Relaxed structures: AgGaS2

The crystal structure of AgGaS2 was changed from I-42d to Cc or R3m. The composition was held, and the atoms and the lattice relaxed within each structure's symmetry.

AgGaS2 (I-42d), started as I-42d, relaxed in PBE+D3(BJ) (SIESTA):
{"group": "I-42d", "cell": {"a": 5.75, "c": 10.457}, "sites": [["Ag", "4a", 0, 0, 0], ["Ga", "4b", 0, 0, 0.5], ["S", "8d", 0.2164, 0.25, 0.625]]}

AgGaS2 (R3m), unstable to distortion according to a learned potential, relaxed in PBE (VASP):
{"group": "R3m", "cell": {"a": 3.618, "c": 20.736}, "sites": [["Ag", "3a", 0, 0, 0.1542], ["Ga", "3a", 0, 0, 0.9986], ["S", "3a", 0, 0, 0.2709], ["S", "3a", 0, 0, 0.7353]]}

AgGaS2 (R3m), unstable to distortion according to a learned potential, relaxed in PW91 (Quantum ESPRESSO):
{"group": "R3m", "cell": {"a": 3.619, "c": 20.738}, "sites": [["Ag", "3a", 0, 0, 0.8458], ["Ga", "3a", 0, 0, 0.0014], ["S", "3a", 0, 0, 0.2647], ["S", "3a", 0, 0, 0.7291]]}

AgGaS2 (R3m), unstable to distortion according to a learned potential, relaxed in PBE+D3(BJ) (SIESTA):
{"group": "R3m", "cell": {"a": 3.568, "c": 20.756}, "sites": [["Ag", "3a", 0, 0, 0.8456], ["Ga", "3a", 0, 0, 0.0014], ["S", "3a", 0, 0, 0.2646], ["S", "3a", 0, 0, 0.7295]]}
